CoPd4C (P21/c)

The starting structure is that of Pd5B (P21/c), with the Pd on one of its sites replaced by Co, and B replaced by C.

Method
VASP relaxed the atoms and the lattice in PBE, with PBE PAW potentials (C, Co, Pd), a 520 eV cutoff, Gaussian smearing of 0.1 eV and 6×3×4 k-points along the computed cell's own vectors. The spins are collinear and spin–orbit coupling is left out, so no moment has an orbital part. An atom's moment is the part within a sphere round it, so the atoms' moments needn't add up to the cell's. In a test, such moments on V to Ni lay typically 0.2 to 0.4 μB from measured ordered moments. In a test, a search of spin orders like the one below ended with antiparallel spins for three in four known antiferromagnets, and with parallel ones for seven in eight ferromagnets.

Computing times, on virtual CPUs of a shared Intel Xeon server
Method | k-points | Work | Runs | Total CPU time
PBE (VASP) | 6×3×4 | 1 cell of 24 atoms, relaxed | 5 | 6.6 h
A total includes any relaxation, mostly from another method's geometry, and further runs for band edges, spin states, other properties or references, whose cells and meshes can differ.

The PBE formation energy is against the pure elements, each relaxed by the same method, and has no fitted corrections. In a test on known compounds, such values lay typically 0.05 eV per atom from measured enthalpies, and over 0.18 in one case of ten.

Structure
The crystal is monoclinic (P21/c). Its 24-atom cell in JSON:
{"lattice_angstrom": [[6.3331, 0.0, -0.108], [0.0, 8.2361, 0.0], [-6.407, 0.0, 6.2772]], "species": ["C", "C", "C", "C", "Co", "Co", "Co", "Co", "Pd", "Pd", "Pd", "Pd", "Pd", "Pd", "Pd", "Pd", "Pd", "Pd", "Pd", "Pd", "Pd", "Pd", "Pd", "Pd"], "fractional": [[0.7598, 0.6355, 0.3237], [0.7598, 0.8645, 0.8237], [0.2402, 0.3645, 0.6763], [0.2402, 0.1355, 0.1763], [0.3983, 0.6154, 0.0407], [0.3983, 0.8846, 0.5407], [0.6017, 0.3846, 0.9593], [0.6017, 0.1154, 0.4593], [0.8139, 0.8786, 0.3521], [0.8139, 0.6214, 0.8521], [0.1861, 0.1214, 0.6479], [0.1861, 0.3786, 0.1479], [0.7964, 0.3771, 0.3458], [0.7964, 0.1229, 0.8458], [0.2036, 0.6229, 0.6542], [0.2036, 0.8771, 0.1542], [0.4198, 0.1267, 0.0613], [0.4198, 0.3733, 0.5613], [0.5802, 0.8733, 0.9387], [0.5802, 0.6267, 0.4387], [0.9916, 0.8723, 0.7439], [0.9916, 0.6277, 0.2439], [0.0084, 0.1277, 0.2561], [0.0084, 0.3723, 0.7561]]}

Spin moments in μB, in the same order of atoms:
PBE: −0.04 −0.04 −0.04 −0.04 1.30 1.30 1.30 1.30 0.02 0.02 0.02 0.02 0.00 0.00 0.00 0.00 −0.02 −0.02 −0.02 −0.02 0.02 0.02 0.02 0.02

Results
Net spin moment of the 24-atom cell: PBE gives 5.01 μB
Formation energy: PBE gives 0.175 eV/atom
Volume: PBE gives 13.41 Å³ per atom

In PBE the state given has parallel spins, and no gap or one of under 0.1 eV. Its spins started with sizes of 2.5 μB on Co. The crystal was first relaxed from a start with parallel spins, and two other patterns of signs were then tried at that geometry. The first state is the one given. The nearest other had antiparallel spins that cancel, and lay within 1 meV per atom of Co of it, above or below. So small a difference leaves the true order open. The relaxation kept the symmetry of the atoms and their starting spins. Any distortions of under 0.02 Å were then averaged out.

As the formation energy is positive, the crystal is unstable against its elements in this method.